Relaxed structures from a DFT study of Si (Fd-3m) with As on 1.85% of the Si sites (9.2×10²⁰ cm⁻³); periodic array of neutral dopants, at the undoped r2SCAN lattice

They can include metastable forms, forms that only their symmetry keeps from distorting, and reference structures, such as a clean host or a free molecule. Many lattices were held, and may come from another functional.

A doped cell (Si53As), relaxed in r2SCAN on the undoped crystal's lattice:
{"group": "F-43m", "cell": {"a": 16.333}, "sites": [["As", "4b", 0, 0, 0.5], ["Si", "4c", 0.25, 0.25, 0.25], ["Si", "16e", 0.0833, 0.0833, 0.9167], ["Si", "16e", 0.0859, 0.0859, 0.5859], ["Si", "16e", 0.1665, 0.1665, 0.8335], ["Si", "16e", 0.1667, 0.1667, 0.1667], ["Si", "24f", 0, 0, 0.1664], ["Si", "24g", 0.0838, 0.25, 0.75], ["Si", "48h", 0.001, 0.1671, 0.3329], ["Si", "48h", 0.0833, 0.0833, 0.2495]]}
